Relaxed structures: AgNiO2

In AgNiO2, every Ag atom was replaced by Li, Cu or Au. Each began in the structure of AgNiO2, and the atoms and the lattice relaxed within its symmetry.

AgNiO2 (C2/c), spin-polarized, relaxed in r2SCAN (VASP):
{"group": "C2/c", "cell": {"a": 12.639, "b": 2.915, "c": 5.227, "beta": 108.74}, "sites": [["Ag", "4a", 0, 0, 0], ["Ni", "4d", 0.25, 0.25, 0.5], ["O", "8f", 0.1685, 0.2011, 0.1143]]}

AgNiO2 (C2/c), spin-polarized, relaxed in PBEsol (VASP):
{"group": "C2/c", "cell": {"a": 12.475, "b": 2.882, "c": 5.228, "beta": 108.09}, "sites": [["Ag", "4a", 0, 0, 0], ["Ni", "4c", 0.25, 0.25, 0], ["O", "8f", 0.1692, 0.2067, 0.6159]]}

LiNiO2 (C2/c), spin-polarized, unstable to distortion according to a learned potential, relaxed in PBEsol (VASP):
{"group": "C2/c", "cell": {"a": 9.992, "b": 2.937, "c": 4.909, "beta": 98.55}, "sites": [["Li", "4a", 0, 0, 0], ["Ni", "4d", 0.25, 0.25, 0.5], ["O", "8f", 0.1463, 0.1945, 0.7923]]}

CuNiO2 (C2/c), spin-polarized, relaxed in r2SCAN (VASP):
{"group": "C2/c", "cell": {"a": 11.632, "b": 2.938, "c": 5.091, "beta": 109.82}, "sites": [["Cu", "4a", 0, 0, 0], ["Ni", "4d", 0.25, 0.25, 0.5], ["O", "8f", 0.1578, 0.2062, 0.1051]]}

CuNiO2 (C2/c), spin-polarized, relaxed in PBEsol (VASP):
{"group": "C2/c", "cell": {"a": 11.571, "b": 2.928, "c": 5.075, "beta": 109.64}, "sites": [["Cu", "4a", 0, 0, 0], ["Ni", "4c", 0.25, 0.25, 0], ["O", "8f", 0.1592, 0.1965, 0.6093]]}

AuNiO2 (C2/c), spin-polarized, relaxed in PBEsol (VASP) (doubtful):
{"group": "C2/c", "cell": {"a": 12.394, "b": 2.959, "c": 5.261, "beta": 109.14}, "sites": [["Au", "4a", 0, 0, 0], ["Ni", "4c", 0.25, 0.25, 0], ["O", "8f", 0.1682, 0.1841, 0.6192]]}

AuNiO2 (C2/c), held on the lattice of AgNiO2, spin-polarized, relaxed in r2SCAN (VASP):
{"group": "C2/c", "cell": {"a": 12.638, "b": 2.915, "c": 5.227, "beta": 108.74}, "sites": [["Au", "4a", 0, 0, 0], ["Ni", "4c", 0.25, 0.25, 0], ["O", "8f", 0.1651, 0.1967, 0.6145]]}

AuNiO2 (C2/c), held on the lattice of AgNiO2, spin-polarized, relaxed in PBEsol (VASP) (doubtful):
{"group": "C2/c", "cell": {"a": 12.476, "b": 2.882, "c": 5.228, "beta": 108.09}, "sites": [["Au", "4a", 0, 0, 0], ["Ni", "4c", 0.25, 0.25, 0], ["O", "8f", 0.1675, 0.1894, 0.6201]]}
